Tetragonal TiTaWAl from first principles

The starting structure is a calculated one from the Alexandria database (agm005210136).

r2SCAN: meta-GGA DFT (our DFT code), gave the structure
PBEsol: plane-wave DFT (our DFT code), relaxed for itself

Computing times, on virtual CPUs of a shared AMD EPYC server
Method | k-points | One run
r2SCAN (our DFT code) | 12×12×7 | 45 s on 1 CPU
PBEsol (our DFT code) | 12×12×7 | 29 s on 1 CPU
rSCAN (GPAW) | 12×12×7 | not given
HSE06 (our DFT code) | 10×10×6 | 43 s on 4 CPUs
HISS+SOC (our DFT code) | 10×10×6 | 2.5 min on 12 CPUs
RPA@r2SCAN (VASP) | n/a | not given
PBEsol+DMFT (w2dynamics) | 18×18×10 | not given
One run is the wall time to compute the 4-atom cell from scratch, at fixed geometry with those k-points, plus any analysis of its bands, orbitals and charges, which differs between methods. The RPA's time for a cell covers about twenty starts of its program, on the primitive cell and several k-meshes, which count as one run. DMFT's k-points and times are for primitive cells, which can have fewer atoms, and one run covers its bands and all the iterations of its loop.

The plasma energy is the unscreened one, from the bands' slopes on the Fermi surface, which was sampled on a fine grid of its own, and not on the k-mesh. It is not the plasmon's energy, which is shifted by transitions between bands. Among metals that have been measured, Drude fits to optical data mostly come within 10% of such values for simple and noble metals. They are up to about 40% lower for transition metals and their compounds, and lower still for strongly correlated ones. The mean over directions is a root mean square. Spin-orbit coupling can matter with Ta and W: in tests on metals with 5d elements, it lowered the plasma energy by 5% typically and 17% at most. The resistivity is only the part that phonons cause in a perfect, ordered crystal, by the Boltzmann equation with harmonic phonons and no thermal expansion. In tests, half of 74 compounds measured 1.1 to 2 times r2SCAN's value, or 1.2 to 2.1 times PBEsol's, in part from their defects. A quarter measured more, carbides often several times as much, and a few about a third less than was computed. Spin-orbit coupling is left out, and can matter with Ta or W: in tests with Ta, W, Re, Ir and Pt, leaving it out put the resistivity 4 to 36% low. The mean over directions is the inverse of the mean conductivity, and is near a polycrystal's value.

The crystal is tetragonal (P4mm). Its primitive cell in POSCAR format:
TiTaWAl
1.0
3.2813 0 0
0 3.2813 0
0 0 6.1021
Al Ti Ta W
1 1 1 1
Direct
0.5 0.5 0.7457
0 0 0.0006
0 0 0.4827
0.5 0.5 0.2403

Property | Method and value
Formation energy (eV/atom) | r2SCAN gives −0.249, PBEsol gives −0.222
Volume per atom (Å³) | r2SCAN gives 16.43, PBEsol gives 16.14
Resistivity from phonons at 300 K (mean over directions), in μΩ cm | r2SCAN gives 49.3, PBEsol gives 45.0
Drude plasma energy (mean over directions), in eV | r2SCAN gives 3.03, PBEsol gives 3.04

It has no band gap in r2SCAN, and the states at the Fermi level are mainly Ta d, Ti d and W d. It has none in HSE06 or HISS+SOC either. The force field EAM has no result, as it relaxes the crystal to another structure. Dynamical mean-field theory (PBEsol+DMFT in w2dynamics; U = 3.7 eV and J = 0.57 eV on Ti d) describes the paramagnet at 600 K. Such results depend on U and J. The paramagnet is a Fermi liquid. It has a mass enhancement of 1.0 and no large unscreened d moment.

At 0 K, r2SCAN finds no imaginary vibration in a supercell of 128 atoms. The RPA's numerical error is about 5 meV per atom in a crystal with a clear gap and 15 in one without, or at times three times that, so it doesn't resolve smaller differences. In RPA@r2SCAN (VASP), at the r2SCAN geometry, this crystal's formation energy from the elements is −0.211 eV/atom.